Relaxed structures: CuGaTe2

A uniaxial stress strained CuGaTe2 along [110]. Positive strain is tensile. The atoms and the rest of the lattice relaxed, so that the only stress is the imposed one.

CuGaTe2 (I-42d), relaxed in PBEsol+D3(BJ) (GPAW):
{"group": "I-42d", "cell": {"a": 5.917, "c": 11.815}, "sites": [["Cu", "4a", 0, 0, 0], ["Ga", "4b", 0, 0, 0.5], ["Te", "8d", 0.235, 0.75, 0.125]]}

CuGaTe2 (I-42d), -3% uniaxial strain along [110], relaxed in HSE06 (our DFT code):
{"group": "Fdd2", "cell": {"a": 8.318, "b": 8.578, "c": 12.22}, "sites": [["Cu", "8a", 0, 0, 0.0017], ["Ga", "8a", 0, 0, 0.501], ["Te", "16b", 0.0044, 0.2465, 0.1237]]}

CuGaTe2 (I-42d), -3% uniaxial strain along [110], relaxed in PBEsol (our DFT code):
{"group": "Fdd2", "cell": {"a": 8.209, "b": 8.468, "c": 12.15}, "sites": [["Cu", "8a", 0, 0, 0.0017], ["Ga", "8a", 0, 0, 0.5011], ["Te", "16b", 0.0078, 0.2425, 0.1236]]}

CuGaTe2 (I-42d), -3% uniaxial strain along [110], relaxed in r2SCAN (our DFT code):
{"group": "Fdd2", "cell": {"a": 8.274, "b": 8.532, "c": 12.21}, "sites": [["Cu", "8a", 0, 0, 0.0016], ["Ga", "8a", 0, 0, 0.5011], ["Te", "16b", 0.0063, 0.2442, 0.1237]]}

CuGaTe2 (I-42d), -3% uniaxial strain along [110], relaxed in PBEsol+D3(BJ) (GPAW):
{"group": "Fdd2", "cell": {"a": 8.117, "b": 8.374, "c": 12.021}, "sites": [["Cu", "8a", 0, 0, 0.0017], ["Ga", "8a", 0, 0, 0.5013], ["Te", "16b", 0.008, 0.2424, 0.1235]]}

CuGaTe2 (I-42d), -3% uniaxial strain along [110], relaxed in r2SCAN+SOC (our DFT code):
{"group": "Fdd2", "cell": {"a": 8.277, "b": 8.536, "c": 12.216}, "sites": [["Cu", "8a", 0, 0, 0.0016], ["Ga", "8a", 0, 0, 0.5011], ["Te", "16b", 0.0063, 0.2441, 0.1237]]}

CuGaTe2 (I-42d), -1.5% uniaxial strain along [110], relaxed in HSE06 (our DFT code):
{"group": "Fdd2", "cell": {"a": 8.446, "b": 8.575, "c": 12.126}, "sites": [["Cu", "8a", 0, 0, 0.0008], ["Ga", "8a", 0, 0, 0.5005], ["Te", "16b", 0.0039, 0.2466, 0.1243]]}

CuGaTe2 (I-42d), -1.5% uniaxial strain along [110], relaxed in PBEsol (our DFT code):
{"group": "Fdd2", "cell": {"a": 8.336, "b": 8.465, "c": 12.053}, "sites": [["Cu", "8a", 0, 0, 0.0008], ["Ga", "8a", 0, 0, 0.5006], ["Te", "16b", 0.0076, 0.2426, 0.1243]]}

CuGaTe2 (I-42d), -1.5% uniaxial strain along [110], relaxed in r2SCAN (our DFT code):
{"group": "Fdd2", "cell": {"a": 8.402, "b": 8.53, "c": 12.115}, "sites": [["Cu", "8a", 0, 0, 0.0007], ["Ga", "8a", 0, 0, 0.5005], ["Te", "16b", 0.0059, 0.2443, 0.1244]]}

CuGaTe2 (I-42d), -1.5% uniaxial strain along [110], relaxed in PBEsol+D3(BJ) (GPAW):
{"group": "Fdd2", "cell": {"a": 8.243, "b": 8.371, "c": 11.919}, "sites": [["Cu", "8a", 0, 0, 0.0008], ["Ga", "8a", 0, 0, 0.5006], ["Te", "16b", 0.0077, 0.2424, 0.1243]]}

CuGaTe2 (I-42d), -1.5% uniaxial strain along [110], relaxed in r2SCAN+SOC (our DFT code):
{"group": "Fdd2", "cell": {"a": 8.405, "b": 8.534, "c": 12.122}, "sites": [["Cu", "8a", 0, 0, 0.0008], ["Ga", "8a", 0, 0, 0.5005], ["Te", "16b", 0.006, 0.2442, 0.1243]]}

CuGaTe2 (I-42d), +1.5% uniaxial strain along [110], relaxed in HSE06 (our DFT code):
{"group": "Fdd2", "cell": {"a": 8.575, "b": 8.703, "c": 11.935}, "sites": [["Cu", "8a", 0, 0, 0.2507], ["Ga", "8a", 0, 0, 0.7505], ["Te", "16b", 0.0032, 0.2472, 0.3744]]}

CuGaTe2 (I-42d), +1.5% uniaxial strain along [110], relaxed in PBEsol (our DFT code):
{"group": "Fdd2", "cell": {"a": 8.462, "b": 8.59, "c": 11.853}, "sites": [["Cu", "8a", 0, 0, 0.2507], ["Ga", "8a", 0, 0, 0.7506], ["Te", "16b", 0.0072, 0.2429, 0.3744]]}

CuGaTe2 (I-42d), +1.5% uniaxial strain along [110], relaxed in r2SCAN (our DFT code):
{"group": "Fdd2", "cell": {"a": 8.53, "b": 8.658, "c": 11.921}, "sites": [["Cu", "8a", 0, 0, 0.2506], ["Ga", "8a", 0, 0, 0.7506], ["Te", "16b", 0.0055, 0.2447, 0.3744]]}

CuGaTe2 (I-42d), +1.5% uniaxial strain along [110], relaxed in PBEsol+D3(BJ) (GPAW):
{"group": "Fdd2", "cell": {"a": 8.368, "b": 8.494, "c": 11.708}, "sites": [["Cu", "8a", 0, 0, 0.2508], ["Ga", "8a", 0, 0, 0.7507], ["Te", "16b", 0.0074, 0.2428, 0.3743]]}

CuGaTe2 (I-42d), +1.5% uniaxial strain along [110], relaxed in r2SCAN+SOC (our DFT code):
{"group": "Fdd2", "cell": {"a": 8.533, "b": 8.661, "c": 11.928}, "sites": [["Cu", "8a", 0, 0, 0.2506], ["Ga", "8a", 0, 0, 0.7506], ["Te", "16b", 0.0056, 0.2446, 0.3744]]}

CuGaTe2 (I-42d), +3% uniaxial strain along [110], relaxed in HSE06 (our DFT code):
{"group": "Fdd2", "cell": {"a": 8.577, "b": 8.832, "c": 11.837}, "sites": [["Cu", "8a", 0, 0, 0.2512], ["Ga", "8a", 0, 0, 0.7511], ["Te", "16b", 0.003, 0.2477, 0.3738]]}

CuGaTe2 (I-42d), +3% uniaxial strain along [110], relaxed in PBEsol (our DFT code):
{"group": "Fdd2", "cell": {"a": 8.462, "b": 8.717, "c": 11.75}, "sites": [["Cu", "8a", 0, 0, 0.2513], ["Ga", "8a", 0, 0, 0.7512], ["Te", "16b", 0.0071, 0.2432, 0.3737]]}

CuGaTe2 (I-42d), +3% uniaxial strain along [110], relaxed in r2SCAN (our DFT code):
{"group": "Fdd2", "cell": {"a": 8.532, "b": 8.786, "c": 11.821}, "sites": [["Cu", "8a", 0, 0, 0.2512], ["Ga", "8a", 0, 0, 0.7512], ["Te", "16b", 0.0053, 0.245, 0.3738]]}

CuGaTe2 (I-42d), +3% uniaxial strain along [110], relaxed in PBEsol+D3(BJ) (GPAW):
{"group": "Fdd2", "cell": {"a": 8.369, "b": 8.62, "c": 11.597}, "sites": [["Cu", "8a", 0, 0, 0.2515], ["Ga", "8a", 0, 0, 0.7513], ["Te", "16b", 0.0072, 0.243, 0.3736]]}

CuGaTe2 (I-42d), +3% uniaxial strain along [110], relaxed in r2SCAN+SOC (our DFT code):
{"group": "Fdd2", "cell": {"a": 8.535, "b": 8.789, "c": 11.828}, "sites": [["Cu", "8a", 0, 0, 0.2512], ["Ga", "8a", 0, 0, 0.7512], ["Te", "16b", 0.0054, 0.2449, 0.3738]]}

CuGaTe2 (I-42d), +3% uniaxial strain along [110], other dimensions held, relaxed in HSE06 (our DFT code):
{"group": "Fdd2", "cell": {"a": 8.575, "b": 8.832, "c": 12.032}, "sites": [["Cu", "8a", 0, 0, 0.2512], ["Ga", "8a", 0, 0, 0.751], ["Te", "16b", 0.0029, 0.2479, 0.3739]]}

CuGaTe2 (I-42d), +3% uniaxial strain along [110], other dimensions held, relaxed in PBEsol (our DFT code):
{"group": "Fdd2", "cell": {"a": 8.463, "b": 8.717, "c": 11.954}, "sites": [["Cu", "8a", 0, 0, 0.2513], ["Ga", "8a", 0, 0, 0.7511], ["Te", "16b", 0.0072, 0.2431, 0.3738]]}

CuGaTe2 (I-42d), +3% uniaxial strain along [110], other dimensions held, relaxed in r2SCAN (our DFT code):
{"group": "Fdd2", "cell": {"a": 8.53, "b": 8.786, "c": 12.019}, "sites": [["Cu", "8a", 0, 0, 0.2511], ["Ga", "8a", 0, 0, 0.7511], ["Te", "16b", 0.0054, 0.245, 0.3739]]}

CuGaTe2 (I-42d), +3% uniaxial strain along [110], other dimensions held, relaxed in PBEsol+D3(BJ) (GPAW):
{"group": "Fdd2", "cell": {"a": 8.369, "b": 8.62, "c": 11.815}, "sites": [["Cu", "8a", 0, 0, 0.2515], ["Ga", "8a", 0, 0, 0.7512], ["Te", "16b", 0.0073, 0.2429, 0.3737]]}

CuGaTe2 (I-42d), +3% uniaxial strain along [110], other dimensions held, relaxed in r2SCAN+SOC (our DFT code):
{"group": "Fdd2", "cell": {"a": 8.533, "b": 8.789, "c": 12.026}, "sites": [["Cu", "8a", 0, 0, 0.2511], ["Ga", "8a", 0, 0, 0.7511], ["Te", "16b", 0.0055, 0.2449, 0.3739]]}
